Monoclinic Ti2CdAu from first principles

Ti2CdAu was built from TiAu (P4/nmm) by making a 2 + 2 superlattice of Au and Cd (100) planes.

Method
VASP relaxed the cell in r2SCAN, with PBE PAW potentials (Ti_sv, Cd, Au), a 450 eV cutoff, Gaussian smearing of 0.1 eV. A copy was also relaxed with PBEsol (VASP) and the machine-learned potential MACE-MPA-0.

Computing times, on virtual CPUs of a shared Intel Xeon server
Method | k-points | One run
r2SCAN (VASP) | 11×6×6 | not given
r2SCAN (GPAW) | 11×6×6 | 4.5 min on 8 CPUs
PBEsol (VASP) | 11×6×6 | not given
rMS-RPBEl (VASP) | 11×6×6 | not given
MACE-MPA-0 | n/a | under 1 s on 1 CPU
One run is the wall time to compute the 8-atom cell from scratch, at fixed geometry with those k-points, plus any analysis of its bands, orbitals and charges, which differs between methods.

The density of states is a broadened average over interpolated bands, and can be 20% or more from the value at the Fermi level itself. A review of the runs doubts the density of states, as the average over energy may be far from the value at the Fermi level itself, and can even change the other way.

Structure
The crystal is monoclinic (P21/m). Its primitive cell in extended XYZ format, in Å:
8
Lattice="3.3332 0 0 0 6.3592 0.012 0 0.0131 6.6384" pbc="T T T"
Ti 0 5.622 1.603
Ti 0 5.532 5.072
Ti 1.667 0.85 6.557
Ti 1.667 0.747 3.387
Cd 0 2.372 1.649
Cd 1.667 3.997 3.342
Au 0 2.312 4.965
Au 1.667 4.057 0.026

Stability
At 0 K, MACE-MPA-0 finds no imaginary vibration in a supercell of 16 atoms.

Properties
Property | r2SCAN | PBEsol | MACE-MPA-0
Formation energy (eV/atom) | −0.253 | −0.250 | −0.212
Volume per atom (Å³) | 17.59 | 17.11 | 17.63
Bulk modulus (GPa) | n/a | n/a | 118
Density of states within 0.4 eV of E_F (states/eV per atom) | 0.75 | 0.81 | n/a

It has no band gap in r2SCAN, and the states at the Fermi level are mainly Ti d.